Relaxed structures: GeTe

Films of GeTe with (001) faces were cut to different thicknesses. Each has the bulk's composition, and bare surfaces. The in-plane lattice was held at the bulk's, and all atoms relaxed.

The (001) surface of GeTe (Pnma), 4.3 Å film, relaxed in PBE (GPAW):
8
Lattice="12.106 0 0 0 4.2294 0 0 0 15.4046" pbc="T T F"
Te 1.514 3.172 6.546
Te 7.567 3.172 6.546
Ge 4.54 3.172 7.04
Ge 10.593 3.172 7.04
Ge 1.513 1.057 8.364
Ge 7.566 1.057 8.365
Te 4.539 1.057 8.858
Te 10.593 1.057 8.859

The (001) surface of GeTe (Pnma), 6.4 Å film, relaxed in PBE (GPAW):
12
Lattice="12.106 0 0 0 4.2294 0 0 0 17.5369" pbc="T T F"
Te 1.679 3.172 6.698
Te 7.732 3.172 6.699
Ge 4.251 3.172 6.813
Ge 10.304 3.172 6.814
Ge 1.607 1.057 8.768
Te 4.634 1.057 8.768
Ge 7.66 1.057 8.769
Te 10.687 1.057 8.769
Ge 4.251 3.172 10.723
Ge 10.304 3.172 10.723
Te 1.679 3.172 10.838
Te 7.732 3.172 10.838

The (001) surface of GeTe (Pnma), 8.5 Å film, relaxed in PBE (GPAW):
16
Lattice="12.106 0 0 0 4.2294 0 0 0 19.6692" pbc="T T F"
Te 1.519 3.172 6.476
Te 7.572 3.172 6.475
Ge 4.403 3.172 6.91
Ge 10.456 3.172 6.91
Ge 1.432 1.057 8.308
Ge 7.485 1.057 8.308
Te 4.53 1.057 8.734
Te 10.583 1.057 8.734
Te 1.523 3.172 10.935
Te 7.576 3.172 10.935
Ge 4.621 3.172 11.361
Ge 10.674 3.172 11.361
Ge 1.65 1.057 12.76
Ge 7.703 1.057 12.759
Te 4.534 1.057 13.194
Te 10.587 1.057 13.194
